Relaxed structures: Ga3AsSb2

The amount of Ge in Ga3AsSb2 was varied, by putting it in place of one Sb atom (site 2 of 2) in cells of 24 and 12 atoms. In each cell the atoms and the lattice relaxed.

Ge substituting for Sb (site 2 of 2) in Ga3AsSb2 (P3m1), 12.5% Ge, relaxed in PBE (GPAW):
{"group": "P3m1", "cell": {"a": 8.51, "c": 10.495}, "sites": [["As", "1c", "2/3", "1/3", 0.9158], ["As", "3d", 0.1654, 0.3307, 0.9185], ["Ga", "1a", 0, 0, 0.0034], ["Ga", "1b", "1/3", "2/3", 0.3321], ["Ga", "1c", "2/3", "1/3", 0.6781], ["Ga", "3d", 0.0017, 0.5009, 0.989], ["Ga", "3d", 0.166, 0.3319, 0.6815], ["Ga", "3d", 0.3128, 0.1564, 0.329], ["Ge", "1a", 0, 0, 0.2418], ["Sb", "1b", "1/3", "2/3", 0.5874], ["Sb", "3d", 0.3323, 0.1662, 0.5841], ["Sb", "3d", 0.5021, 0.0042, 0.2451]]}

Ge substituting for Sb (site 2 of 2) in Ga3AsSb2 (P3m1), 25% Ge, relaxed in PBE (GPAW):
12
Lattice="4.2282 0 0 -2.1141 3.6617 0 0 0 20.9607" pbc="T T T"
Ga 0 0 0.063
Ge 0 0 2.569
Ga 2.114 1.221 3.298
Sb 2.114 1.221 6.017
Ga 0 2.441 7.046
As 0 2.441 9.553
Ga 0 0 10.323
Sb 0 0 13.026
Ga 2.114 1.221 14.024
Sb 2.114 1.221 16.69
Ga 0 2.441 17.722
As 0 2.441 20.192
